Relaxed structures: NaLaSn2O6

In NaLaSn2O6, every Na atom was replaced by Li or K. Each began in the structure of NaLaSn2O6, and the atoms and the lattice relaxed within its symmetry.

NaLaSn2O6 (Fm-3m), unstable to distortion according to a learned potential, relaxed in PBE (VASP):
{"group": "Fm-3m", "cell": {"a": 8.146}, "sites": [["La", "4a", 0, 0, 0], ["Na", "4b", 0, 0, 0.5], ["O", "24d", 0, 0.25, 0.25], ["Sn", "8c", 0.25, 0.25, 0.25]]}

KLaSn2O6 (Fm-3m), unstable to distortion according to a learned potential, relaxed in PBE (VASP):
{"group": "Fm-3m", "cell": {"a": 8.199}, "sites": [["K", "4b", 0, 0, 0.5], ["La", "4a", 0, 0, 0], ["O", "24d", 0, 0.25, 0.25], ["Sn", "8c", 0.25, 0.25, 0.25]]}
